Relaxed structures: Fe2Co3Ni3

The amount of Mn in Fe2Co3Ni3 was varied, by putting it in place of one Ni atom (site 3 of 3) in cells of 32 and 16 atoms. In each cell the atoms and the lattice relaxed.

Fe2Co3Ni3 (Pmmm), spin-polarized, relaxed in PBE:
{"group": "Pmmm", "cell": {"a": 3.521, "b": 3.541, "c": 7.121}, "sites": [["Co", "1e", 0, 0.5, 0], ["Co", "2t", 0.5, 0.5, 0.2487], ["Fe", "2q", 0, 0, 0.248], ["Ni", "1b", 0.5, 0, 0], ["Ni", "1d", 0.5, 0, 0.5], ["Ni", "1g", 0, 0.5, 0.5]]}

Mn substituting for Ni (site 3 of 3) in Fe2Co3Ni3 (Pmmm), 8.33% Mn, spin-polarized, relaxed in PBE:
{"group": "Fmmm", "cell": {"a": 7.05, "b": 14.182, "c": 14.306}, "sites": [["Co", "16j", 0.25, 0.25, 0.1256], ["Co", "16k", 0.25, 0.1252, 0.25], ["Co", "16n", 0.25, 0, 0.1267], ["Fe", "16m", 0, 0.1253, 0.1255], ["Fe", "16m", 0, 0.1271, 0.3714], ["Mn", "4b", 0, 0, 0.5], ["Ni", "4a", 0, 0, 0], ["Ni", "8c", 0, 0.25, 0.25], ["Ni", "8h", 0, 0.2486, 0.5], ["Ni", "8i", 0, 0, 0.2499], ["Ni", "16o", 0.2494, 0.1259, 0]]}

Mn substituting for Ni (site 3 of 3) in Fe2Co3Ni3 (Pmmm), 16.7% Mn, spin-polarized, relaxed in PBE:
{"group": "Fmmm", "cell": {"a": 6.98, "b": 7.126, "c": 14.471}, "sites": [["Co", "8f", 0.25, 0.25, 0.25], ["Co", "16n", 0.2484, 0, 0.373], ["Fe", "16m", 0, 0.2434, 0.1284], ["Mn", "4b", 0, 0, 0.5], ["Ni", "4a", 0, 0, 0], ["Ni", "8e", 0.25, 0.25, 0], ["Ni", "8i", 0, 0, 0.2505]]}
